Relaxed structures: Ru2FeSi

In Ru2FeSi, every Si atom was replaced by V, Sn or Pb. Each began in the structure of Ru2FeSi, and the atoms and the lattice relaxed within its symmetry.

Ru2FeSi (Fm-3m), spin-polarized, relaxed in PBEsol:
{"group": "Fm-3m", "cell": {"a": 5.836}, "sites": [["Fe", "4a", 0, 0, 0], ["Ru", "8c", 0.25, 0.25, 0.25], ["Si", "4b", 0, 0, 0.5]]}
